ZrTi4NbN6 (P3m1)

The starting structure is that of TiN (Fm-3m), with 1/6 of the Ti replaced by Zr and 1/6 of the Ti replaced by Nb in one ordered arrangement.

The geometry is from r2SCAN (our DFT code, 500 eV cutoff) under symmetry constraints. Values from the hybrid HSE06 (our DFT code), PBEsol (our DFT code) and the machine-learned potential PET-OMAD-S follow a separate relaxation.

Computing times, on virtual CPUs of a shared AMD EPYC server
Method | k-points | One run
r2SCAN (our DFT code) | 12×12×2 | 58 s on 1 CPU
r2SCAN (VASP) | 12×12×2 | not given
PBEsol (our DFT code) | 12×12×2 | 34 s on 1 CPU
r2SCAN+SOC (our DFT code) | 12×12×2 | 3.5 min on 2 CPUs
HSE06 (our DFT code) | 11×11×2 | 71 s on 4 CPUs
HSE12 (our DFT code) | 11×11×2 | 71 s on 4 CPUs
PET-OMAD-S | n/a | under 1 s on 1 CPU
One run is the wall time to compute the 12-atom cell from scratch, at fixed geometry with those k-points, plus any analysis of its bands, orbitals and charges, which differs between methods.

HSE06 tends to make a metal's bands too wide and its moments too large, so a GGA is often nearer to measurement. The density of states is a broadened average over interpolated bands, and can be 20% or more from the value at the Fermi level itself.

The crystal is trigonal, P3m1 (No. 156), with a = 3.050 Å, c = 15.062 Å. Its sites are N 1c (2/3, 1/3, 0.0845), 1a (0, 0, 0.2421), 1b (1/3, 2/3, 0.4291), 1c (2/3, 1/3, 0.5882), 1a (0, 0, 0.7489), 1b (1/3, 2/3, 0.9072); Ti 1b (1/3, 2/3, 0.1631), 1a (0, 0, 0.5079), 1b (1/3, 2/3, 0.6680), 1c (2/3, 1/3, 0.8291); Zr 1c (2/3, 1/3, 0.3358); Nb 1a (0, 0, 0.9961).

Property | r2SCAN | HSE06 | PBEsol | PET-OMAD-S
Formation energy (eV/atom) | −1.787 | −1.684 | −1.780 | −1.816
Volume per atom (Å³) | 10.11 | 9.93 | 9.91 | 9.90
Bulk modulus (GPa) | n/a | n/a | 297 | 262
Density of states within 0.4 eV of E_F (states/eV per atom) | 0.41 | 0.33 | 0.41 | n/a
Shear modulus (GPa) | n/a | n/a | 179 | 147
Debye temperature from elasticity (K) | n/a | n/a | 812 | 737
Highest phonon at Γ (cm⁻¹) | n/a | n/a | 594 | 611

It has no band gap in r2SCAN, and the states at the Fermi level are mainly Ti d. It has none in HSE06 or HSE12 either.

At 0 K, PBEsol finds an imaginary vibration in a supercell of 600 atoms, which may only come from too few k-points.